AuCdIn8 (C222)

AuCdIn8 was derived from AuCdSn8 (C2; itself made from AuSn4 by substitution) by replacing Sn by In.

Structure relaxed by PBEsol in the program VASP. Relaxed separately: the machine-learned potential PET-OMat-S.

Computing times, on virtual CPUs of a shared server
Method | k-points | One run
PBEsol (VASP) | 5×5×5 | 3.5 min on 2 CPUs
PET-OMat-S | n/a | under 1 s on 1 CPU
One run is the wall time to compute the 10-atom cell from scratch, at fixed geometry with those k-points, plus any analysis of its bands, orbitals and charges, which differs between methods.

The density of states is a broadened average over interpolated bands, and can be 20% or more from the value at the Fermi level itself. In a related crystal, the density of states at E_F still moved on a denser k-mesh.

The crystal is orthorhombic (C222). Its primitive cell in fractional coordinates:
a, b, c = 6.739, 6.739, 6.485 Å; α, β, γ = 90°, 90°, 121.64°
Cd 0.508 0.492 0.5
In 0.5478 0.7946 0.8406
In 0.2054 0.4522 0.1594
In 0.024 0.2807 0.6764
In 0.7193 0.976 0.3236
In 0.9921 0.7033 0.6764
In 0.2967 0.0079 0.3236
In 0.4683 0.1893 0.8406
In 0.8107 0.5317 0.1594
Au 0.008 0.992 0

Property | Method and value
Formation energy (eV/atom) | PBEsol gives −0.033, PET-OMat-S gives −0.039
Volume per atom (Å³) | PBEsol gives 25.07, PET-OMat-S gives 27.26
Density of states at E_F (states/eV per atom) | PBEsol gives 0.40

It has no band gap in PBEsol, and the states at the Fermi level are mainly In p and In s.

At 0 K, PET-OMat-S finds a vibration that is very soft or unstable.